Relaxed structures: Na4MgAu

Biaxial strain was applied to Na4MgAu in the (110) plane. Positive strain is tensile. The atoms and the rest of the lattice relaxed, so that the only stress is the imposed one.

Na4MgAu (I422), -1.5% biaxial strain in the (110) plane, relaxed in PBEsol (VASP):
{"group": "F222", "cell": {"a": 5.315, "b": 10.903, "c": 11.183}, "sites": [["Au", "4b", 0, 0, 0.5], ["Mg", "4a", 0, 0, 0], ["Na", "8h", 0.25, 0.25, 0.5893], ["Na", "8i", 0.25, 0.0877, 0.25]]}

Na4MgAu (I422), +1.5% biaxial strain in the (110) plane, relaxed in PBEsol (VASP):
{"group": "F222", "cell": {"a": 5.477, "b": 10.966, "c": 11.235}, "sites": [["Au", "4b", 0, 0, 0.5], ["Mg", "4a", 0, 0, 0], ["Na", "8h", 0.25, 0.25, 0.5879], ["Na", "8i", 0.25, 0.0861, 0.25]]}

Na4MgAu (I422), +3% biaxial strain in the (110) plane, relaxed in PBEsol (VASP):
{"group": "F222", "cell": {"a": 5.558, "b": 10.876, "c": 11.401}, "sites": [["Au", "4b", 0, 0, 0.5], ["Mg", "4a", 0, 0, 0], ["Na", "8h", 0.25, 0.25, 0.5878], ["Na", "8i", 0.25, 0.0845, 0.25]]}

Na4MgAu (I422), +3% biaxial strain in the (110) plane, other dimensions held, relaxed in PBEsol (VASP):
{"group": "F222", "cell": {"a": 5.558, "b": 11.069, "c": 11.401}, "sites": [["Au", "4b", 0, 0, 0.5], ["Mg", "4a", 0, 0, 0], ["Na", "8h", 0.25, 0.25, 0.5867], ["Na", "8i", 0.25, 0.0847, 0.25]]}
